Crystal record: Nb2CoSb (P21/m)

Nb2CoSb was built from Zr2CoSb (P21/m) by replacing Zr by Nb.

r2SCAN: meta-GGA DFT, gave the structure
HSE06: hybrid DFT, relaxed for itself
PBEsol: plane-wave DFT, relaxed for itself

Computing times, on virtual CPUs of a shared AMD EPYC server
Method | k-points | One run
r2SCAN | 7×9×5 | 2.5 min on 2 CPUs
PBEsol | 7×9×5 | 1.8 min on 1 CPU
r2SCAN (second run) | 7×9×5 | 1.9 min on 1 CPU
HSE06 | 6×7×4 | 3 min on 8 CPUs
PBEsol+DMFT (w2dynamics) | 10×8×6 | not given
One run is the wall time to compute the 8-atom cell from scratch, at fixed geometry with those k-points, plus any analysis of its bands, orbitals and charges, which differs between methods. DMFT's k-points and times are for primitive cells, which can have fewer atoms, and one run covers its bands and all the iterations of its loop.

r2SCAN tends to overstate a metal's moments. HSE06 tends to make a metal's bands too wide and its moments too large, so a GGA is often nearer to measurement. The density of states is a broadened average over interpolated bands, and can be 20% or more from the value at the Fermi level itself. Bulk Nb2CoSb was computed with parallel spins. At its relaxed geometry under PBEsol, one antiparallel start ends within 15 meV per magnetic atom, so the true order is left open. That test may not hold for r2SCAN, which finds much larger moments.

The crystal is monoclinic (P21/m). Its primitive cell in fractional coordinates:
a, b, c = 5.409, 3.735, 7.344 Å; α, β, γ = 90°, 108.11°, 90°
Co 0.1208 0.75 0.7922
Co 0.8792 0.25 0.2078
Nb 0.161 0.75 0.4042
Nb 0.839 0.25 0.5958
Nb 0.7688 0.75 0.9471
Nb 0.2312 0.25 0.0529
Sb 0.6033 0.75 0.288
Sb 0.3967 0.25 0.712

At 0 K, PBEsol finds no imaginary vibration at the zone centre.

Property | Method and value
Formation energy (eV/atom) | r2SCAN gives −0.130, PBEsol gives −0.150
Spin moment per atom (μB) | r2SCAN gives 0.35, HSE06 gives 0.50, PBEsol gives 0.18
Volume per atom (Å³) | r2SCAN gives 17.63, PBEsol gives 17.09
Bulk modulus (GPa) | r2SCAN gives 148, PBEsol gives 170
Density of states at E_F (states/eV per atom) | r2SCAN gives 0.60, HSE06 gives 0.29, PBEsol gives 0.84

It has no band gap in r2SCAN, and the states at the Fermi level are mainly Nb d and Co d. It has none in HSE06 either. The hybrid HISS in a DFT program has no result, as its relaxation didn't settle in 14 steps. Dynamical mean-field theory (PBEsol+DMFT in w2dynamics; U = 7.3 eV and J = 0.88 eV on Co d; U = 3 eV and J = 0.48 eV on Nb d; a static U of 2 eV on Sb p) describes the paramagnet at 600 K. Such results depend on U and J, and some true Mott insulators stay metals. The paramagnet is a Fermi liquid. It has a mass enhancement of 1.5 and no large unscreened d moment.